Crystal record: TaTiSn2C4 (P3m1)

This crystal was modelled from HfTiSi2C4 (P3m1; itself made from SiC by substitution) by replacing Si by Sn, then replacing Hf by Ta.

How was it computed?
r2SCAN: meta-GGA DFT, gave the structure
HSE06: hybrid DFT, relaxed for itself
PBEsol: plane-wave DFT, relaxed for itself
PET-OMat-S: machine-learned potential, relaxed for itself

Computing times, on virtual CPUs of a shared Intel Xeon server
Method | k-points | One run
r2SCAN | 13×13×4 | 2.2 min on 1 CPU
PBEsol | 13×13×4 | 69 s on 1 CPU
r2SCAN+rVV10 | 13×13×4 | 78 s on 1 CPU
HSE06 | 12×12×4 | 96 s on 8 CPUs
PET-OMat-S | n/a | under 1 s on 1 CPU
One run is the wall time to compute the 8-atom cell from scratch, at fixed geometry with those k-points, plus any analysis of its bands, orbitals and charges, which differs between methods.

The formation energy's elemental references include diamond-cubic C. HSE06 tends to make a metal's bands too wide and its moments too large, so a GGA is often nearer to measurement. The density of states is a broadened average over interpolated bands, and can be 20% or more from the value at the Fermi level itself.

Where are the atoms?
The crystal is trigonal (P3m1). Its primitive cell in POSCAR format:
TaTiSn2C4
1.0
0 -3.0027 1.7336
0 3.0027 1.7336
-11.415 0 0
C Sn Ti Ta
4 2 1 1
Direct
0 0 0.7596
0.6667 0.3333 0.2569
0.3333 0.6667 0.4946
0.3333 0.6667 0.9884
0.3333 0.6667 0.6947
0.3333 0.6667 0.1811
0 0 0.9396
0.6667 0.3333 0.4372

What does the calculation predict?
Property | r2SCAN | HSE06 | PBEsol | PET-OMat-S
Formation energy (eV/atom) | 0.299 | 0.383 | 0.429 | 0.413
Volume per atom (Å³) | 14.85 | 14.70 | 14.67 | 15.17
Bulk modulus (GPa) | n/a | n/a | n/a | 140
Density of states at E_F (states/eV per atom) | 0.21 | 0.16 | 0.21 | n/a
Highest phonon at Γ (cm⁻¹) | 665 | n/a | 666 | 647

It has no band gap in r2SCAN, and the states at the Fermi level are mainly Ta d and Ti d. It has none in HSE06 either.

What is known of its stability?
At 0 K, r2SCAN finds no imaginary vibration at the zone centre. In r2SCAN it is unstable against its elements.